Relaxed structures: SnSiCS

A second layer was laid on a sheet of SnSiCS, in different stackings. The atoms and the in-plane lattice relaxed, and the threefold axis kept the layers from sliding.

A sheet of SnSiCS, relaxed in PBE+D3(BJ) (VASP):
4
Lattice="3.4836 0 0 -1.7418 3.0169 0 0 0 16.9235" pbc="T T F"
Sn 0 0 6.53
C 1.742 1.006 7.564
Si 1.742 1.006 9.297
S 0 2.011 10.444

A sheet of SnSiCS, two layers, parallel, Sn over S, relaxed in PBE+D3(BJ) (VASP):
8
Lattice="3.4801 0 0 -1.7401 3.0139 0 0 0 24.5025" pbc="T T F"
Sn 0 2.009 6.363
C 0 0 7.395
Si 0 0 9.128
S 1.74 1.005 10.275
Sn 1.74 1.005 14.222
C 0 2.009 15.253
Si 0 2.009 16.986
S 0 0 18.129

A sheet of SnSiCS, two layers, parallel, Sn over Sn, relaxed in PBE+D3(BJ) (VASP):
8
Lattice="3.4879 0 0 -1.7439 3.0206 0 0 0 23.8025" pbc="T T F"
Sn 0 2.014 6.316
C 0 0 7.342
Si 0 0 9.077
S 1.744 1.007 10.221
Sn 0 2.014 13.581
C 0 0 14.603
Si 0 0 16.34
S 1.744 1.007 17.471

A sheet of SnSiCS, two layers, turned 180°, Sn over S, relaxed in PBE+D3(BJ) (VASP):
8
Lattice="3.4801 0 0 -1.7401 3.0139 0 0 0 24.5025" pbc="T T F"
Sn 0 2.009 6.365
C 0 0 7.397
Si 0 0 9.13
S 1.74 1.005 10.277
Sn 1.74 1.005 14.219
C 0 0 15.251
Si 0 0 16.984
S 0 2.009 18.127

A sheet of SnSiCS, two layers, turned 180°, Sn over Sn, relaxed in PBE+D3(BJ) (VASP):
8
Lattice="3.4867 0 0 -1.7433 3.0196 0 0 0 23.8025" pbc="T T F"
Sn 0 2.013 6.409
C 0 0 7.433
Si 0 0 9.17
S 1.743 1.007 10.313
Sn 0 2.013 13.491
C 1.743 1.007 14.511
Si 1.743 1.007 16.247
S 0 0 17.378
